Relaxed structures: Ca2Nb2SnGe

A uniaxial stress strained Ca2Nb2SnGe along [010]. Positive strain is tensile. Indices refer to the conventional cell of the ordered crystal (Cmcm). On the tetragonal axes of the simpler crystal in which Sn and Ge aren't told apart, [010] is of the type <001>. The atoms and the rest of the lattice relaxed, so that the only stress is the imposed one.

Ca2Nb2SnGe (Cmcm), relaxed in HSE06:
{"group": "Cmcm", "cell": {"a": 5.819, "b": 16.662, "c": 5.827}, "sites": [["Ca", "4c", 0, 0.0775, 0.75], ["Ca", "4c", 0, 0.4251, 0.75], ["Ge", "4c", 0, 0.3633, 0.25], ["Nb", "8d", 0.25, 0.25, 0], ["Sn", "4c", 0, 0.1265, 0.25]]}

Ca2Nb2SnGe (Cmcm), -1% uniaxial strain along [010], relaxed in r2SCAN:
{"group": "Cmcm", "cell": {"a": 5.845, "b": 16.44, "c": 5.841}, "sites": [["Ca", "4c", 0, 0.0743, 0.75], ["Ca", "4c", 0, 0.4222, 0.75], ["Ge", "4c", 0, 0.1341, 0.25], ["Nb", "8d", 0.25, 0.25, 0], ["Sn", "4c", 0, 0.3759, 0.25]]}

Ca2Nb2SnGe (Cmcm), -1% uniaxial strain along [010], relaxed in PBEsol:
{"group": "Cmcm", "cell": {"a": 5.761, "b": 16.356, "c": 5.757}, "sites": [["Ca", "4c", 0, 0.0732, 0.75], ["Ca", "4c", 0, 0.423, 0.75], ["Ge", "4c", 0, 0.1336, 0.25], ["Nb", "8d", 0.25, 0.25, 0], ["Sn", "4c", 0, 0.3762, 0.25]]}

Ca2Nb2SnGe (Cmcm), -1% uniaxial strain along [010], relaxed in HSE06:
{"group": "Cmcm", "cell": {"a": 5.83, "b": 16.495, "c": 5.839}, "sites": [["Ca", "4c", 0, 0.0775, 0.75], ["Ca", "4c", 0, 0.4258, 0.75], ["Ge", "4c", 0, 0.3642, 0.25], ["Nb", "8d", 0.25, 0.25, 0], ["Sn", "4c", 0, 0.1257, 0.25]]}

Ca2Nb2SnGe (Cmcm), -0.5% uniaxial strain along [010], relaxed in r2SCAN:
{"group": "Cmcm", "cell": {"a": 5.84, "b": 16.523, "c": 5.834}, "sites": [["Ca", "4c", 0, 0.0746, 0.75], ["Ca", "4c", 0, 0.4223, 0.75], ["Ge", "4c", 0, 0.1345, 0.25], ["Nb", "8d", 0.25, 0.25, 0], ["Sn", "4c", 0, 0.3756, 0.25]]}

Ca2Nb2SnGe (Cmcm), -0.5% uniaxial strain along [010], relaxed in PBEsol:
{"group": "Cmcm", "cell": {"a": 5.756, "b": 16.439, "c": 5.75}, "sites": [["Ca", "4c", 0, 0.0735, 0.75], ["Ca", "4c", 0, 0.4231, 0.75], ["Ge", "4c", 0, 0.134, 0.25], ["Nb", "8d", 0.25, 0.25, 0], ["Sn", "4c", 0, 0.3758, 0.25]]}

Ca2Nb2SnGe (Cmcm), -0.5% uniaxial strain along [010], relaxed in HSE06:
{"group": "Cmcm", "cell": {"a": 5.824, "b": 16.579, "c": 5.833}, "sites": [["Ca", "4c", 0, 0.0775, 0.75], ["Ca", "4c", 0, 0.4255, 0.75], ["Ge", "4c", 0, 0.3638, 0.25], ["Nb", "8d", 0.25, 0.25, 0], ["Sn", "4c", 0, 0.1261, 0.25]]}

Ca2Nb2SnGe (Cmcm), +0.5% uniaxial strain along [010], relaxed in r2SCAN:
{"group": "Cmcm", "cell": {"a": 5.829, "b": 16.69, "c": 5.822}, "sites": [["Ca", "4c", 0, 0.0753, 0.75], ["Ca", "4c", 0, 0.4223, 0.75], ["Ge", "4c", 0, 0.1354, 0.25], ["Nb", "8d", 0.25, 0.25, 0], ["Sn", "4c", 0, 0.3748, 0.25]]}

Ca2Nb2SnGe (Cmcm), +0.5% uniaxial strain along [010], relaxed in PBEsol:
{"group": "Cmcm", "cell": {"a": 5.745, "b": 16.604, "c": 5.738}, "sites": [["Ca", "4c", 0, 0.0742, 0.75], ["Ca", "4c", 0, 0.4231, 0.75], ["Ge", "4c", 0, 0.1349, 0.25], ["Nb", "8d", 0.25, 0.25, 0], ["Sn", "4c", 0, 0.375, 0.25]]}

Ca2Nb2SnGe (Cmcm), +0.5% uniaxial strain along [010], relaxed in HSE06:
{"group": "Cmcm", "cell": {"a": 5.814, "b": 16.745, "c": 5.821}, "sites": [["Ca", "4c", 0, 0.0775, 0.75], ["Ca", "4c", 0, 0.4247, 0.75], ["Ge", "4c", 0, 0.3629, 0.25], ["Nb", "8d", 0.25, 0.25, 0], ["Sn", "4c", 0, 0.1269, 0.25]]}

Ca2Nb2SnGe (Cmcm), +1% uniaxial strain along [010], relaxed in r2SCAN:
{"group": "Cmcm", "cell": {"a": 5.824, "b": 16.773, "c": 5.816}, "sites": [["Ca", "4c", 0, 0.0757, 0.75], ["Ca", "4c", 0, 0.4222, 0.75], ["Ge", "4c", 0, 0.1358, 0.25], ["Nb", "8d", 0.25, 0.25, 0], ["Sn", "4c", 0, 0.3744, 0.25]]}

Ca2Nb2SnGe (Cmcm), +1% uniaxial strain along [010], relaxed in PBEsol:
{"group": "Cmcm", "cell": {"a": 5.74, "b": 16.687, "c": 5.732}, "sites": [["Ca", "4c", 0, 0.0745, 0.75], ["Ca", "4c", 0, 0.4231, 0.75], ["Ge", "4c", 0, 0.1353, 0.25], ["Nb", "8d", 0.25, 0.25, 0], ["Sn", "4c", 0, 0.3746, 0.25]]}

Ca2Nb2SnGe (Cmcm), +1% uniaxial strain along [010], relaxed in HSE06:
{"group": "Cmcm", "cell": {"a": 5.809, "b": 16.829, "c": 5.815}, "sites": [["Ca", "4c", 0, 0.0776, 0.75], ["Ca", "4c", 0, 0.4243, 0.75], ["Ge", "4c", 0, 0.3624, 0.25], ["Nb", "8d", 0.25, 0.25, 0], ["Sn", "4c", 0, 0.1273, 0.25]]}

Ca2Nb2SnGe (Cmcm), +1% uniaxial strain along [010], other dimensions held, relaxed in r2SCAN:
{"group": "Cmcm", "cell": {"a": 5.835, "b": 16.773, "c": 5.828}, "sites": [["Ca", "4c", 0, 0.0759, 0.75], ["Ca", "4c", 0, 0.4221, 0.75], ["Ge", "4c", 0, 0.136, 0.25], ["Nb", "8d", 0.25, 0.25, 0], ["Sn", "4c", 0, 0.3744, 0.25]]}

Ca2Nb2SnGe (Cmcm), +1% uniaxial strain along [010], other dimensions held, relaxed in PBEsol:
{"group": "Cmcm", "cell": {"a": 5.75, "b": 16.687, "c": 5.744}, "sites": [["Ca", "4c", 0, 0.0747, 0.75], ["Ca", "4c", 0, 0.4229, 0.75], ["Ge", "4c", 0, 0.1355, 0.25], ["Nb", "8d", 0.25, 0.25, 0], ["Sn", "4c", 0, 0.3745, 0.25]]}

Ca2Nb2SnGe (Cmcm), +1% uniaxial strain along [010], other dimensions held, relaxed in HSE06:
{"group": "Cmcm", "cell": {"a": 5.819, "b": 16.829, "c": 5.826}, "sites": [["Ca", "4c", 0, 0.0778, 0.75], ["Ca", "4c", 0, 0.4242, 0.75], ["Ge", "4c", 0, 0.3623, 0.25], ["Nb", "8d", 0.25, 0.25, 0], ["Sn", "4c", 0, 0.1273, 0.25]]}
